Hexagonal Mn3Fe3SbP2 from first principles

This crystal was derived from MnFeAs (P-62m) by replacing As by P, then replacing 33.3% of the P by Sb in an ordered pattern.

VASP relaxed the cell in r2SCAN, with PBE PAW potentials (P, Mn_pv, Fe, Sb), a 500 eV cutoff, Gaussian smearing of 0.1 eV. A copy was also relaxed with PBEsol (VASP) and the machine-learned potential MACE-MPA-0.

Computing times, on virtual CPUs of a shared Intel Xeon server
Method | k-points | One run
r2SCAN (VASP) | 6×6×10 | not given
r2SCAN (GPAW) | 6×6×10 | 4.7 min on 8 CPUs
PBEsol (VASP) | 6×6×10 | not given
revTPSS (VASP) | 6×6×10 | not given
MACE-MPA-0 | n/a | under 1 s on 1 CPU
One run is the wall time to compute the 9-atom cell from scratch, at fixed geometry with those k-points, plus any analysis of its bands, orbitals and charges, which differs between methods.

r2SCAN tends to overstate a metal's moments. The formation energy's elemental references include antiferromagnetic fcc Mn and orthorhombic P. Bulk Mn3Fe3SbP2 was computed with parallel spins. At its relaxed geometry under PBEsol, one antiparallel start ends about 55 meV per magnetic atom higher, and no other order was tried.

Property | Method and value
Formation energy (eV/atom) | r2SCAN gives −0.315, PBEsol gives −0.393, MACE-MPA-0 gives −0.315
Spin moment per atom (μB) | r2SCAN gives 1.52, PBEsol gives 1.36
Volume per atom (Å³) | r2SCAN gives 12.75, PBEsol gives 12.25, MACE-MPA-0 gives 12.46
Bulk modulus (GPa) | MACE-MPA-0 gives 126

It has no band gap in r2SCAN, and the states at the Fermi level are mainly Fe d and Mn d.

At 0 K, MACE-MPA-0 finds no imaginary vibration in a supercell of 18 atoms.

The crystal is hexagonal (P-6). Its primitive cell in extended XYZ format, in Å:
9
Lattice="3.1878 -5.5215 0 3.1878 5.5215 0 0 0 3.2586" pbc="T T T"
Mn 2.112 -3.247 1.629
Mn 2.507 -0.205 1.629
Mn 4.944 -2.069 1.629
Fe 0.879 -1.326 0
Fe 4.788 -0.099 0
Fe 3.896 -4.097 0
Sb 3.188 1.84 0
P 3.188 -1.84 0
P 0 0 1.629